MnFe2Pt2Pd (P4/mmm)

This crystal was derived from MnFe2Pt2Ni (P4/mmm; itself made from FePt by substitution) by replacing Ni by Pd.

VASP relaxed the cell in r2SCAN, with PBE PAW potentials (Mn_pv, Fe, Pd, Pt), a 500 eV cutoff, Gaussian smearing of 0.1 eV. A copy was also relaxed with PBEsol (GPAW), the machine-learned potential PET-OMat-S and AM05 (VASP).

Computing times, on virtual CPUs of a shared Intel Xeon server
Method | k-points | One run
r2SCAN (VASP) | 13×13×3 | not given
r2SCAN (GPAW) | 13×13×3 | 4.4 min on 8 CPUs
PBEsol (GPAW) | 13×13×3 | 1.9 min on 8 CPUs
AM05 (VASP) | 13×13×3 | not given
revTPSS (VASP) | 13×13×3 | not given
PET-OMat-S | n/a | under 1 s on 1 CPU
One run is the wall time to compute the 6-atom cell from scratch, at fixed geometry with those k-points, plus any analysis of its bands, orbitals and charges, which differs between methods.

r2SCAN tends to overstate a metal's moments. The formation energy's elemental references include antiferromagnetic fcc Mn. The density of states is a broadened average over interpolated bands, and can be 20% or more from the value at the Fermi level itself. The spins were started parallel, and another order may lie lower.

The crystal is tetragonal (P4/mmm). Its primitive cell in extended XYZ format, in Å:
6
Lattice="2.7816 0 0 0 2.7816 0 0 0 11.0271" pbc="T T T"
Mn 0 0 5.514
Fe 0 0 9.206
Fe 0 0 1.821
Pd 1.391 1.391 0
Pt 1.391 1.391 3.613
Pt 1.391 1.391 7.414

At 0 K, PET-OMat-S finds no imaginary vibration in a supercell of 24 atoms.

Property | r2SCAN | PBEsol | PET-OMat-S | AM05
Formation energy (eV/atom) | −0.360 | −0.135 | −0.209 | −0.146
Spin moment per atom (μB) | 1.92 | 1.75 | n/a | 1.75
Volume per atom (Å³) | 14.22 | 13.70 | 14.26 | 13.56
Bulk modulus (GPa) | n/a | n/a | 163 | n/a
Density of states at E_F (states/eV per atom) | 0.61 | 0.73 | n/a | 0.74

It has no band gap in r2SCAN. Local-orbital PBEsol in the program CP2K has no result, as it didn't converge within the allowed steps.